Relaxed structures: CsMgTlCl6

Films of CsMgTlCl6 with (11-20) faces were cut to different thicknesses. Each has the bulk's composition, and bare surfaces. The in-plane lattice was held at the bulk's, and all atoms relaxed.

CsMgTlCl6 (P312), relaxed in PBEsol:
{"group": "P312", "cell": {"a": 6.626, "c": 7.713}, "sites": [["Cl", "6l", 0.3222, 0.0343, 0.3095], ["Cs", "1c", "1/3", "2/3", 0], ["Mg", "1b", 0, 0, 0.5], ["Tl", "1f", "2/3", "1/3", 0.5]]}

CsMgTlCl6 (P312), relaxed in r2SCAN:
{"group": "P312", "cell": {"a": 6.646, "c": 7.87}, "sites": [["Cl", "6l", 0.3225, 0.0321, 0.3135], ["Cs", "1c", "1/3", "2/3", 0], ["Mg", "1b", 0, 0, 0.5], ["Tl", "1f", "2/3", "1/3", 0.5]]}

The (11-20) surface of CsMgTlCl6 (P312), 6.6 Å film, relaxed in HSE06:
18
Lattice="7.8378 0 0 0 11.5784 0 0 0 18.8975" pbc="T T F"
Cl 2.027 3.032 5.986
Cl 2.647 8.013 7.007
Cl 4.82 0.103 7.81
Tl 3.036 1.874 7.829
Cs 0.402 5.709 7.898
Cl 1.468 11.369 7.965
Cl 4.973 3.673 8.247
Mg 3.339 9.749 8.306
Cl 5.699 8.582 8.904
Cl 2.139 2.793 9.994
Mg 4.499 3.96 10.592
Cl 2.865 9.462 10.65
Cl 6.37 5.58 10.933
Cs 7.436 11.498 10.999
Cl 3.018 5.892 11.088
Tl 4.802 7.663 11.068
Cl 5.191 2.224 11.891
Cl 5.811 8.821 12.912

The (11-20) surface of CsMgTlCl6 (P312), 6.6 Å film, relaxed in PBEsol:
18
Lattice="7.7127 0 0 0 11.4758 0 0 0 18.8975" pbc="T T F"
Cl 1.924 3.04 6.013
Cl 2.607 7.888 7.087
Cl 4.825 0.12 7.843
Tl 2.999 1.871 7.827
Cl 1.472 11.247 7.937
Cs 0.469 5.595 8.042
Cl 4.872 3.7 8.23
Mg 3.359 9.652 8.318
Cl 5.665 8.528 8.899
Cl 2.048 2.79 9.999
Mg 4.354 3.914 10.58
Cl 2.841 9.438 10.667
Cs 7.243 11.333 10.855
Cl 6.24 5.509 10.96
Cl 2.888 5.858 11.054
Tl 4.714 7.609 11.07
Cl 5.106 2.15 11.81
Cl 5.788 8.778 12.884

The (11-20) surface of CsMgTlCl6 (P312), 6.6 Å film, relaxed in r2SCAN:
18
Lattice="7.8703 0 0 0 11.5114 0 0 0 18.8975" pbc="T T F"
Cl 1.962 3.018 5.974
Cl 2.77 7.879 7.147
Cl 4.907 0.144 7.848
Tl 3.046 1.873 7.805
Cl 1.55 11.246 7.91
Cs 0.437 5.643 8.029
Cl 4.899 3.746 8.211
Mg 3.469 9.693 8.333
Cl 5.821 8.56 8.938
Cl 2.049 2.804 9.96
Mg 4.402 3.937 10.564
Cl 2.972 9.502 10.687
Cs 7.433 11.398 10.868
Cl 6.321 5.491 10.987
Cl 2.963 5.899 11.05
Tl 4.824 7.629 11.092
Cl 5.1 2.123 11.751
Cl 5.909 8.773 12.923

The (11-20) surface of CsMgTlCl6 (P312), 9.9 Å film, relaxed in HSE06:
27
Lattice="7.8378 0 0 0 11.5784 0 0 0 22.2105" pbc="T T F"
Cl 3.033 3.418 6.102
Cl 3.465 8.236 6.1
Cs 0.996 6.248 7.131
Cl 2.213 11.504 7.087
Mg 3.806 9.695 7.824
Tl 3.666 1.87 7.857
Cl 5.411 11.558 8.106
Cl 5.292 3.518 9.009
Cl 5.451 8.138 9.115
Cl 2.331 9.249 9.712
Cl 2.355 2.128 10.035
Cl 2.473 5.657 10.239
Mg 3.919 3.8 11.105
Tl 3.919 7.634 11.105
Cs 0 11.38 11.105
Cl 5.365 5.657 11.972
Cl 5.483 2.128 12.176
Cl 5.506 9.249 12.499
Cl 2.386 8.138 13.095
Cl 2.545 3.518 13.202
Cl 2.427 11.558 14.104
Tl 4.172 1.87 14.354
Mg 4.032 9.695 14.387
Cs 6.842 6.248 15.08
Cl 5.625 11.504 15.124
Cl 4.804 3.418 16.109
Cl 4.372 8.236 16.111

The (11-20) surface of CsMgTlCl6 (P312), 9.9 Å film, relaxed in PBEsol:
27
Lattice="7.7127 0 0 0 11.4758 0 0 0 22.2105" pbc="T T F"
Cl 3.001 3.421 6.129
Cl 3.476 8.153 6.109
Cl 2.234 11.38 7.068
Cs 1.103 6.178 7.155
Mg 3.826 9.6 7.846
Tl 3.639 1.86 7.888
Cl 5.408 11.461 8.191
Cl 5.246 3.521 9.035
Cl 5.438 8.078 9.129
Cl 2.289 9.168 9.69
Cl 2.293 2.099 10.055
Cl 2.399 5.597 10.248
Mg 3.856 3.761 11.105
Tl 3.856 7.575 11.105
Cs 0 11.248 11.105
Cl 5.314 5.597 11.962
Cl 5.419 2.099 12.156
Cl 5.424 9.168 12.52
Cl 2.274 8.078 13.082
Cl 2.466 3.521 13.176
Cl 2.304 11.461 14.019
Tl 4.074 1.86 14.322
Mg 3.887 9.6 14.365
Cs 6.61 6.178 15.055
Cl 5.479 11.38 15.142
Cl 4.712 3.421 16.082
Cl 4.237 8.153 16.102

The (11-20) surface of CsMgTlCl6 (P312), 9.9 Å film, relaxed in r2SCAN:
27
Lattice="7.8703 0 0 0 11.5114 0 0 0 22.2105" pbc="T T F"
Cl 3.491 8.132 6.141
Cl 2.951 3.481 6.186
Cl 2.278 11.413 7.046
Cs 0.882 6.303 7.211
Mg 3.876 9.619 7.833
Tl 3.683 1.873 7.867
Cl 5.456 11.489 8.169
Cl 5.321 3.53 9.01
Cl 5.528 8.077 9.117
Cl 2.375 9.207 9.709
Cl 2.381 2.066 10.075
Cl 2.488 5.599 10.214
Mg 3.935 3.755 11.105
Tl 3.935 7.574 11.105
Cs 0 11.278 11.105
Cl 5.382 5.599 11.996
Cl 5.489 2.066 12.136
Cl 5.496 9.207 12.501
Cl 2.342 8.077 13.094
Cl 2.549 3.53 13.2
Cl 2.415 11.489 14.041
Tl 4.187 1.873 14.344
Mg 3.994 9.619 14.378
Cs 6.988 6.303 15
Cl 5.592 11.413 15.165
Cl 4.92 3.481 16.025
Cl 4.379 8.132 16.07

The (11-20) surface of CsMgTlCl6 (P312), 13.3 Å film, relaxed in HSE06:
36
Lattice="7.8378 0 0 0 11.5784 0 0 0 25.5236" pbc="T T F"
Cl 2.737 8.246 6.182
Cl 2.78 3.518 6.322
Cl 1.736 0.011 7.405
Cs 0.412 6.241 7.526
Mg 3.359 9.686 7.83
Cl 5.06 11.511 7.761
Tl 3.432 1.89 7.963
Cl 5.272 8.22 8.891
Cl 5.371 3.31 9.062
Cl 2.147 9.177 9.868
Cl 2.383 2.157 10.245
Cl 2.635 5.612 10.173
Cs 7.481 11.548 10.468
Tl 3.973 7.64 11.058
Mg 4.1 3.826 11.169
Cl 5.565 5.755 11.852
Cl 5.161 9.593 12.252
Cl 5.392 2.052 12.352
Cl 2.446 7.842 13.172
Cl 2.677 3.804 13.271
Cl 2.273 11.544 13.672
Mg 3.737 9.615 14.355
Tl 3.865 1.851 14.465
Cs 0.357 5.759 15.056
Cl 5.455 7.947 15.279
Cl 5.203 11.402 15.35
Cl 5.691 3.387 15.656
Cl 2.467 9.099 16.461
Cl 2.565 2.431 16.632
Tl 4.405 7.679 17.561
Mg 4.479 3.896 17.693
Cl 2.778 5.722 17.763
Cs 7.426 0.452 17.998
Cl 6.102 5.801 18.119
Cl 5.058 9.307 19.201
Cl 5.101 2.456 19.342

The (11-20) surface of CsMgTlCl6 (P312), 13.3 Å film, relaxed in PBEsol:
36
Lattice="7.7127 0 0 0 11.4758 0 0 0 25.5236" pbc="T T F"
Cl 2.737 8.153 6.22
Cl 2.688 3.557 6.432
Cl 1.711 11.474 7.45
Cs 0.46 6.227 7.596
Cl 5.044 11.418 7.773
Mg 3.364 9.594 7.868
Tl 3.384 1.885 8.027
Cl 5.27 8.18 8.921
Cl 5.346 3.258 9.113
Cl 2.105 9.079 9.878
Cl 2.62 5.532 10.154
Cl 2.337 2.118 10.324
Cs 7.359 11.435 10.443
Tl 3.934 7.564 11.073
Mg 4.061 3.78 11.198
Cl 5.533 5.691 11.882
Cl 5.088 9.55 12.255
Cl 5.339 2.001 12.359
Cl 2.374 7.739 13.165
Cl 2.625 3.812 13.268
Cl 2.179 11.429 13.642
Mg 3.652 9.518 14.326
Tl 3.779 1.826 14.45
Cs 0.354 5.697 15.081
Cl 5.375 7.856 15.2
Cl 5.093 11.27 15.37
Cl 5.608 3.341 15.646
Cl 2.367 8.996 16.411
Cl 2.442 2.442 16.602
Tl 4.329 7.623 17.497
Mg 4.348 3.857 17.655
Cl 2.669 5.68 17.75
Cs 7.253 0.489 17.927
Cl 6.002 5.736 18.074
Cl 5.025 9.295 19.092
Cl 4.976 2.415 19.304

The (11-20) surface of CsMgTlCl6 (P312), 13.3 Å film, relaxed in r2SCAN:
36
Lattice="7.8703 0 0 0 11.5114 0 0 0 25.5236" pbc="T T F"
Cl 2.78 8.16 6.219
Cl 2.753 3.589 6.427
Cl 1.764 0.01 7.4
Cs 0.389 6.234 7.609
Mg 3.406 9.624 7.844
Cl 5.104 11.442 7.759
Tl 3.458 1.893 7.996
Cl 5.34 8.189 8.905
Cl 5.436 3.283 9.089
Cl 2.171 9.128 9.872
Cl 2.698 5.546 10.135
Cl 2.44 2.089 10.316
Cs 7.51 11.478 10.429
Tl 4.005 7.59 11.066
Mg 4.149 3.791 11.189
Cl 5.62 5.714 11.884
Cl 5.156 9.588 12.249
Cl 5.435 2.01 12.362
Cl 2.435 7.766 13.162
Cl 2.714 3.832 13.274
Cl 2.25 11.47 13.64
Mg 3.722 9.547 14.335
Tl 3.865 1.834 14.457
Cs 0.361 5.722 15.095
Cl 5.43 7.845 15.207
Cl 5.172 11.302 15.388
Cl 5.699 3.372 15.652
Cl 2.434 9.039 16.434
Cl 2.531 2.434 16.619
Tl 4.412 7.648 17.527
Mg 4.464 3.869 17.68
Cl 2.766 5.686 17.764
Cs 7.481 0.478 17.915
Cl 6.106 5.766 18.124
Cl 5.117 9.344 19.097
Cl 5.09 2.404 19.305
